TaTiZnSi (Fmmm)

This crystal was derived from Ti2ZnSi (Pmmm; itself made from TiGa by substitution) by replacing 50% of the Ti by Ta in an ordered pattern.

PBEsol: plane-wave DFT (GPAW), gave the structure
MACE-MPA-0: machine-learned potential, relaxed for itself
r2SCAN: meta-GGA DFT (VASP), at the PBEsol geometry

Computing times, on virtual CPUs of a shared server
Method | k-points | One run
PBEsol (GPAW) | 9×9×9 | 2 min on 8 CPUs
r2SCAN (VASP) | 9×9×9 | not given
MACE-MPA-0 | n/a | under 1 s on 1 CPU
One run is the wall time to compute the 8-atom cell from scratch, at fixed geometry with those k-points, plus any analysis of its bands, orbitals and charges, which differs between methods.

A machine-learned potential finds that this structure, once disturbed, distorts and gains at least 8 meV per atom. The density of states is a broadened average over interpolated bands, and can be 20% or more from the value at the Fermi level itself.

{"space_group": "Fmmm (No. 69)", "abc_angstrom": [5.525, 7.765, 11.06], "angles": [90, 90, 90], "sites": [["Si", "8f", 0.25, 0.25, 0.25], ["Ti", "8i", 0, 0, 0.3747], ["Ta", "8i", 0, 0, 0.1282], ["Zn", "8e", 0.25, 0.25, 0]]}

Formation energy (eV/atom): PBEsol gives −0.316, MACE-MPA-0 gives −0.290
Volume per atom (Å³): PBEsol gives 14.83, MACE-MPA-0 gives 15.18
Bulk modulus (GPa): MACE-MPA-0 gives 170
Density of states within 0.4 eV of E_F (states/eV per atom): PBEsol gives 0.56, r2SCAN gives 0.49

It has no band gap in PBEsol, and the states at the Fermi level are mainly Ti d and Ta d.

At 0 K, MACE-MPA-0 finds it unstable, with imaginary vibration in a supercell of 64 atoms (down to 46i cm⁻¹).